Crystal record: Ag2InGaSeTe3 (Cm)

Ag2InGaSeTe3 was modelled from Ag2Ga2SeTe3 (C2) by replacing 50% of the Ga by In in an ordered pattern, then rearranging the In and Ag atoms into a pattern of space group Cm.

How was it computed?
We optimised the atoms and lattice with plane-wave r2SCAN in VASP, keeping the symmetry. We then ran the hybrid HSE06 (VASP) on the result. For comparison we relaxed it with PBEsol (VASP).

Computing times, on virtual CPUs of a shared Intel Xeon server
Method | k-points | One run
r2SCAN (VASP) | 4×4×3 | not given
r2SCAN (GPAW) | 4×4×3 | 26 min on 8 CPUs
PBEsol (VASP) | 4×4×3 | not given
r2SCAN-L (VASP) | 4×4×3 | not given
HSE06 (VASP) | 2×2×2 | not given
One run is the wall time to compute the 16-atom cell from scratch, at fixed geometry with those k-points, plus any analysis of its bands, orbitals and charges, which differs between methods.

Spin-orbit coupling is left out of the properties listed below, though the crystal holds Te.

What does the calculation predict?
Band gap (eV): r2SCAN gives 0.03, HSE06 gives 0.48, PBEsol gives 0.00
Formation energy (eV/atom): r2SCAN gives −0.365, PBEsol gives −0.232
Volume per atom (Å³): r2SCAN gives 30.92, PBEsol gives 30.04

The r2SCAN gap is so narrow that the bands may be crossed or inverted.

What is known of its stability?
At 0 K, the machine-learned potential MACE-MPA-0 finds no imaginary vibration at the zone centre. In r2SCAN another ordering, of space group P1, lies 29 meV/atom lower.

Where are the atoms?
Monoclinic, Cm (No. 8), with a = 12.321 Å, b = 8.982 Å, c = 8.942 Å, β = 90.6°
In 4b (0.4998, 0.241, 0.872)
Ag 4b (0.0210, 0.238, 0.374), 2a (0.7489, 0, 0.617), 2a (0.2553, 0, 0.143)
Ga 2a (0.7506, 0, 0.114), 2a (0.2537, 0, 0.606)
Se 2a (0.6324, 0, 0.879), 2a (0.1413, 0, 0.391)
Te 2a (0.1384, 0, 0.864), 2a (0.6329, 0, 0.350), 4b (0.3760, 0.261, 0.129), 4b (0.3751, 0.242, 0.611)